Relaxed structures: TiSi3C4

In TiSi3C4, every Si atom was replaced by Ge or Sn. Each began in the structure of TiSi3C4, and the atoms and the lattice relaxed within its symmetry.

TiSi3C4 (R3m), relaxed in AM05 (VASP):
{"group": "R3m", "cell": {"a": 3.121, "c": 31.132}, "sites": [["C", "3a", 0, 0, 0.0046], ["C", "3a", 0, 0, 0.2453], ["C", "3a", 0, 0, 0.4984], ["C", "3a", 0, 0, 0.7512], ["Si", "3a", 0, 0, 0.1849], ["Si", "3a", 0, 0, 0.4375], ["Si", "3a", 0, 0, 0.69], ["Ti", "3a", 0, 0, 0.9382]]}

TiSi3C4 (R3m), relaxed in SCAN+rVV10 (VASP):
{"group": "R3m", "cell": {"a": 3.123, "c": 31.115}, "sites": [["C", "3a", 0, 0, 0.0047], ["C", "3a", 0, 0, 0.2451], ["C", "3a", 0, 0, 0.4983], ["C", "3a", 0, 0, 0.7513], ["Si", "3a", 0, 0, 0.1849], ["Si", "3a", 0, 0, 0.4376], ["Si", "3a", 0, 0, 0.6902], ["Ti", "3a", 0, 0, 0.938]]}

TiSi3C4 (R3m), relaxed in vdW-DF-cx (SIESTA):
{"group": "R3m", "cell": {"a": 3.145, "c": 31.339}, "sites": [["C", "3a", 0, 0, 0.0042], ["C", "3a", 0, 0, 0.2457], ["C", "3a", 0, 0, 0.4984], ["C", "3a", 0, 0, 0.7512], ["Si", "3a", 0, 0, 0.1851], ["Si", "3a", 0, 0, 0.4375], ["Si", "3a", 0, 0, 0.6899], ["Ti", "3a", 0, 0, 0.9381]]}

TiGe3C4 (R3m), relaxed in PBEsol (Quantum ESPRESSO):
{"group": "R3m", "cell": {"a": 3.244, "c": 32.03}, "sites": [["C", "3a", 0, 0, 0.2494], ["C", "3a", 0, 0, 0.5008], ["C", "3a", 0, 0, 0.7516], ["C", "3a", 0, 0, 0.9982], ["Ge", "3a", 0, 0, 0.3117], ["Ge", "3a", 0, 0, 0.5626], ["Ge", "3a", 0, 0, 0.8134], ["Ti", "3a", 0, 0, 0.0623]]}

TiGe3C4 (R3m), relaxed in AM05 (VASP):
{"group": "R3m", "cell": {"a": 3.26, "c": 32.164}, "sites": [["C", "3a", 0, 0, 0.0015], ["C", "3a", 0, 0, 0.2487], ["C", "3a", 0, 0, 0.4993], ["C", "3a", 0, 0, 0.7505], ["Ge", "3a", 0, 0, 0.1868], ["Ge", "3a", 0, 0, 0.4374], ["Ge", "3a", 0, 0, 0.6881], ["Ti", "3a", 0, 0, 0.9377]]}

TiGe3C4 (R3m), relaxed in SCAN+rVV10 (VASP):
{"group": "R3m", "cell": {"a": 3.247, "c": 32.05}, "sites": [["C", "3a", 0, 0, 0.2494], ["C", "3a", 0, 0, 0.5009], ["C", "3a", 0, 0, 0.7517], ["C", "3a", 0, 0, 0.998], ["Ge", "3a", 0, 0, 0.3116], ["Ge", "3a", 0, 0, 0.5627], ["Ge", "3a", 0, 0, 0.8135], ["Ti", "3a", 0, 0, 0.0623]]}

TiGe3C4 (R3m), relaxed in vdW-DF-cx (SIESTA):
{"group": "R3m", "cell": {"a": 3.274, "c": 32.301}, "sites": [["C", "3a", 0, 0, 0.0013], ["C", "3a", 0, 0, 0.2488], ["C", "3a", 0, 0, 0.4994], ["C", "3a", 0, 0, 0.7505], ["Ge", "3a", 0, 0, 0.1868], ["Ge", "3a", 0, 0, 0.4374], ["Ge", "3a", 0, 0, 0.6881], ["Ti", "3a", 0, 0, 0.9376]]}

TiSn3C4 (R3m), relaxed in PBEsol (Quantum ESPRESSO):
{"group": "R3m", "cell": {"a": 3.512, "c": 33.992}, "sites": [["C", "3a", 0, 0, 0.0037], ["C", "3a", 0, 0, 0.2514], ["C", "3a", 0, 0, 0.499], ["C", "3a", 0, 0, 0.7451], ["Sn", "3a", 0, 0, 0.3156], ["Sn", "3a", 0, 0, 0.5629], ["Sn", "3a", 0, 0, 0.8097], ["Ti", "3a", 0, 0, 0.0628]]}

TiSn3C4 (R3m), relaxed in SCAN+rVV10 (VASP):
{"group": "R3m", "cell": {"a": 3.521, "c": 34.154}, "sites": [["C", "3a", 0, 0, 0.0037], ["C", "3a", 0, 0, 0.2513], ["C", "3a", 0, 0, 0.499], ["C", "3a", 0, 0, 0.7453], ["Sn", "3a", 0, 0, 0.3154], ["Sn", "3a", 0, 0, 0.5628], ["Sn", "3a", 0, 0, 0.8097], ["Ti", "3a", 0, 0, 0.0629]]}

TiSn3C4 (R3m), relaxed in vdW-DF-cx (SIESTA):
{"group": "R3m", "cell": {"a": 3.545, "c": 34.33}, "sites": [["C", "3a", 0, 0, 0.0042], ["C", "3a", 0, 0, 0.2515], ["C", "3a", 0, 0, 0.4989], ["C", "3a", 0, 0, 0.7445], ["Sn", "3a", 0, 0, 0.3158], ["Sn", "3a", 0, 0, 0.5628], ["Sn", "3a", 0, 0, 0.8093], ["Ti", "3a", 0, 0, 0.063]]}

TiGe3C4 (R3m), held on the lattice of TiSi3C4, relaxed in r2SCAN (VASP):
{"group": "R3m", "cell": {"a": 3.128, "c": 31.178}, "sites": [["C", "3a", 0, 0, 0.2495], ["C", "3a", 0, 0, 0.501], ["C", "3a", 0, 0, 0.7522], ["C", "3a", 0, 0, 0.9978], ["Ge", "3a", 0, 0, 0.3114], ["Ge", "3a", 0, 0, 0.5626], ["Ge", "3a", 0, 0, 0.8135], ["Ti", "3a", 0, 0, 0.0619]]}

TiGe3C4 (R3m), held on the lattice of TiSi3C4, relaxed in PBEsol (Quantum ESPRESSO):
{"group": "R3m", "cell": {"a": 3.122, "c": 31.124}, "sites": [["C", "3a", 0, 0, 0.002], ["C", "3a", 0, 0, 0.248], ["C", "3a", 0, 0, 0.4991], ["C", "3a", 0, 0, 0.7504], ["Ge", "3a", 0, 0, 0.1866], ["Ge", "3a", 0, 0, 0.4374], ["Ge", "3a", 0, 0, 0.6884], ["Ti", "3a", 0, 0, 0.9382]]}

TiGe3C4 (R3m), held on the lattice of TiSi3C4, relaxed in SCAN+rVV10 (VASP):
{"group": "R3m", "cell": {"a": 3.123, "c": 31.115}, "sites": [["C", "3a", 0, 0, 0.2495], ["C", "3a", 0, 0, 0.501], ["C", "3a", 0, 0, 0.7522], ["C", "3a", 0, 0, 0.9978], ["Ge", "3a", 0, 0, 0.3114], ["Ge", "3a", 0, 0, 0.5626], ["Ge", "3a", 0, 0, 0.8136], ["Ti", "3a", 0, 0, 0.0619]]}

TiGe3C4 (R3m), held on the lattice of TiSi3C4, relaxed in vdW-DF-cx (SIESTA):
{"group": "R3m", "cell": {"a": 3.145, "c": 31.341}, "sites": [["C", "3a", 0, 0, 0.2496], ["C", "3a", 0, 0, 0.5009], ["C", "3a", 0, 0, 0.7517], ["C", "3a", 0, 0, 0.9984], ["Ge", "3a", 0, 0, 0.3116], ["Ge", "3a", 0, 0, 0.5626], ["Ge", "3a", 0, 0, 0.8133], ["Ti", "3a", 0, 0, 0.062]]}
